Relaxed structures: TiNbNi

In TiNbNi, every Nb atom was replaced by V, Zr or Mo. Each began in the structure of TiNbNi, and the atoms and the lattice relaxed within its symmetry.

TiNbNi (I4mm), relaxed in PBEsol (our DFT code):
{"group": "I4mm", "cell": {"a": 2.899, "c": 10.531}, "sites": [["Nb", "2a", 0, 0, 0.6925], ["Ni", "2a", 0, 0, 0.3652], ["Ti", "2a", 0, 0, 0.9999]]}

TiNbNi (I4mm), relaxed in AM05 (VASP):
{"group": "I4mm", "cell": {"a": 2.896, "c": 10.515}, "sites": [["Nb", "2a", 0, 0, 0.6927], ["Ni", "2a", 0, 0, 0.3646], ["Ti", "2a", 0, 0, 0.0003]]}

TiNbNi (I4mm), relaxed in vdW-DF3-opt2 (Quantum ESPRESSO):
{"group": "I4mm", "cell": {"a": 2.914, "c": 10.551}, "sites": [["Nb", "2a", 0, 0, 0.6922], ["Ni", "2a", 0, 0, 0.3656], ["Ti", "2a", 0, 0, 0.9998]]}

TiNbNi (I4mm), relaxed in r2SCAN+rVV10 (our DFT code):
{"group": "I4mm", "cell": {"a": 2.924, "c": 10.509}, "sites": [["Nb", "2a", 0, 0, 0.6916], ["Ni", "2a", 0, 0, 0.3671], ["Ti", "2a", 0, 0, 0.9988]]}

TiNbNi (I4mm), relaxed in LDA (SIESTA):
{"group": "I4mm", "cell": {"a": 2.853, "c": 10.546}, "sites": [["Nb", "2a", 0, 0, 0.6935], ["Ni", "2a", 0, 0, 0.3646], ["Ti", "2a", 0, 0, 0.9994]]}

TiVNi (I4mm), relaxed in PBEsol (our DFT code):
{"group": "I4mm", "cell": {"a": 2.664, "c": 11.029}, "sites": [["Ni", "2a", 0, 0, 0.3466], ["Ti", "2a", 0, 0, 0.0144], ["V", "2a", 0, 0, 0.6966]]}

TiVNi (I4mm), relaxed in vdW-DF3-opt2 (Quantum ESPRESSO):
{"group": "I4mm", "cell": {"a": 2.676, "c": 11.063}, "sites": [["Ni", "2a", 0, 0, 0.3468], ["Ti", "2a", 0, 0, 0.0145], ["V", "2a", 0, 0, 0.6964]]}

TiVNi (I4mm), relaxed in r2SCAN+rVV10 (our DFT code):
{"group": "I4mm", "cell": {"a": 2.684, "c": 11.001}, "sites": [["Ni", "2a", 0, 0, 0.3464], ["Ti", "2a", 0, 0, 0.0143], ["V", "2a", 0, 0, 0.6969]]}

TiVNi (I4mm), relaxed in LDA (SIESTA):
{"group": "I4mm", "cell": {"a": 2.623, "c": 10.986}, "sites": [["Ni", "2a", 0, 0, 0.3468], ["Ti", "2a", 0, 0, 0.0136], ["V", "2a", 0, 0, 0.6972]]}

TiZrNi (I4mm), relaxed in PBEsol (our DFT code):
{"group": "I4mm", "cell": {"a": 3.046, "c": 10.361}, "sites": [["Ni", "2a", 0, 0, 0.3704], ["Ti", "2a", 0, 0, 0.9964], ["Zr", "2a", 0, 0, 0.6908]]}

TiZrNi (I4mm), relaxed in vdW-DF3-opt2 (Quantum ESPRESSO):
{"group": "I4mm", "cell": {"a": 3.059, "c": 10.412}, "sites": [["Ni", "2a", 0, 0, 0.3708], ["Ti", "2a", 0, 0, 0.9963], ["Zr", "2a", 0, 0, 0.6905]]}

TiZrNi (I4mm), relaxed in r2SCAN+rVV10 (our DFT code):
{"group": "I4mm", "cell": {"a": 3.051, "c": 10.519}, "sites": [["Ni", "2a", 0, 0, 0.371], ["Ti", "2a", 0, 0, 0.9958], ["Zr", "2a", 0, 0, 0.6908]]}

TiZrNi (I4mm), relaxed in LDA (SIESTA):
{"group": "I4mm", "cell": {"a": 2.995, "c": 10.33}, "sites": [["Ni", "2a", 0, 0, 0.3723], ["Ti", "2a", 0, 0, 0.9949], ["Zr", "2a", 0, 0, 0.6904]]}

TiMoNi (I4mm), relaxed in PBEsol (our DFT code):
{"group": "I4mm", "cell": {"a": 2.627, "c": 11.896}, "sites": [["Mo", "2a", 0, 0, 0.6969], ["Ni", "2a", 0, 0, 0.353], ["Ti", "2a", 0, 0, 0.0077]]}

TiMoNi (I4mm), relaxed in AM05 (VASP):
{"group": "I4mm", "cell": {"a": 2.623, "c": 11.891}, "sites": [["Mo", "2a", 0, 0, 0.6969], ["Ni", "2a", 0, 0, 0.3528], ["Ti", "2a", 0, 0, 0.0079]]}

TiMoNi (I4mm), relaxed in vdW-DF3-opt2 (Quantum ESPRESSO):
{"group": "I4mm", "cell": {"a": 2.638, "c": 11.94}, "sites": [["Mo", "2a", 0, 0, 0.6966], ["Ni", "2a", 0, 0, 0.3534], ["Ti", "2a", 0, 0, 0.0077]]}

TiMoNi (I4mm), relaxed in r2SCAN+rVV10 (our DFT code):
{"group": "I4mm", "cell": {"a": 2.638, "c": 11.922}, "sites": [["Mo", "2a", 0, 0, 0.6967], ["Ni", "2a", 0, 0, 0.3536], ["Ti", "2a", 0, 0, 0.0073]]}

TiMoNi (I4mm), relaxed in LDA (SIESTA):
{"group": "I4mm", "cell": {"a": 2.603, "c": 11.778}, "sites": [["Mo", "2a", 0, 0, 0.6974], ["Ni", "2a", 0, 0, 0.3535], ["Ti", "2a", 0, 0, 0.0067]]}

TiVNi (I4mm), held on the lattice of TiNbNi, relaxed in r2SCAN (our DFT code):
{"group": "I4mm", "cell": {"a": 2.933, "c": 10.531}, "sites": [["Ni", "2a", 0, 0, 0.3311], ["Ti", "2a", 0, 0, 0.0228], ["V", "2a", 0, 0, 0.7037]]}

TiVNi (I4mm), held on the lattice of TiNbNi, relaxed in PBEsol (our DFT code):
{"group": "I4mm", "cell": {"a": 2.899, "c": 10.532}, "sites": [["Ni", "2a", 0, 0, 0.3333], ["Ti", "2a", 0, 0, 0.0217], ["V", "2a", 0, 0, 0.7026]]}

TiVNi (I4mm), held on the lattice of TiNbNi, relaxed in vdW-DF3-opt2 (Quantum ESPRESSO):
{"group": "I4mm", "cell": {"a": 2.914, "c": 10.554}, "sites": [["Ni", "2a", 0, 0, 0.3337], ["Ti", "2a", 0, 0, 0.0216], ["V", "2a", 0, 0, 0.7023]]}

TiVNi (I4mm), held on the lattice of TiNbNi, relaxed in r2SCAN+rVV10 (our DFT code):
{"group": "I4mm", "cell": {"a": 2.924, "c": 10.508}, "sites": [["Ni", "2a", 0, 0, 0.3318], ["Ti", "2a", 0, 0, 0.0222], ["V", "2a", 0, 0, 0.7035]]}

TiVNi (I4mm), held on the lattice of TiNbNi, relaxed in LDA (SIESTA):
{"group": "I4mm", "cell": {"a": 2.853, "c": 10.545}, "sites": [["Ni", "2a", 0, 0, 0.3329], ["Ti", "2a", 0, 0, 0.0215], ["V", "2a", 0, 0, 0.7032]]}
